Relaxed structures: SnSi2CGe2

The amount of Ga in SnSi2CGe2 was varied, by putting it in place of one Sn atom (4-fold site) in cells of 36 and 24 atoms. In each cell the atoms and the lattice relaxed.

Ga substituting for Sn (4-fold site) in SnSi2CGe2 (P3m1), 16.7% Ga, spin-polarized, relaxed in PBE (VASP):
{"group": "P31m", "cell": {"a": 6.534, "c": 19.148}, "sites": [["C", "1a", 0, 0, 0.1644], ["C", "1a", 0, 0, 0.8391], ["C", "2b", "1/3", "2/3", 0.1639], ["C", "2b", "1/3", "2/3", 0.839], ["Ga", "1a", 0, 0, 0.7356], ["Ge", "1a", 0, 0, 0.4876], ["Ge", "2b", "1/3", "2/3", 0.4921], ["Ge", "3c", 0, 0.3003, 0.6619], ["Ge", "3c", 0, 0.3331, 0.0154], ["Ge", "3c", 0, 0.3353, 0.3182], ["Si", "1a", 0, 0, 0.0636], ["Si", "1a", 0, 0, 0.3623], ["Si", "2b", "1/3", "2/3", 0.0633], ["Si", "2b", "1/3", "2/3", 0.3654], ["Si", "3c", 0, 0.3293, 0.5374], ["Si", "3c", 0, 0.335, 0.1917], ["Sn", "2b", "1/3", "2/3", 0.7238], ["Sn", "3c", 0, 0.3329, 0.876]]}

Ga substituting for Sn (4-fold site) in SnSi2CGe2 (P3m1), 25% Ga, spin-polarized, relaxed in PBE (VASP):
24
Lattice="3.7567 0 0 -1.8784 -3.2534 0 0 0 -38.3816" pbc="T T T"
Sn 0 -2.169 -36.099
C 0 0 -35.38
Sn 0 0 -33.189
Ge 0 -2.169 -31.796
Si 0 -2.169 -29.409
Ge 0 0 -28.511
Si 0 0 -26.09
Ge 0 -2.169 -25.2
Si 0 -2.169 -22.772
C 0 0 -22.259
Si 0 0 -20.331
Ge 0 -2.169 -19.376
Sn 0 -2.169 -16.684
C 0 0 -15.999
Ga 0 0 -13.993
Ge 0 -2.169 -12.802
Si 0 -2.169 -10.423
Ge 0 0 -9.505
Si 0 0 -7.092
Ge 0 -2.169 -6.186
Si 0 -2.169 -3.769
C 0 0 -3.235
Si 0 0 -1.309
Ge 0 -2.169 -0.384
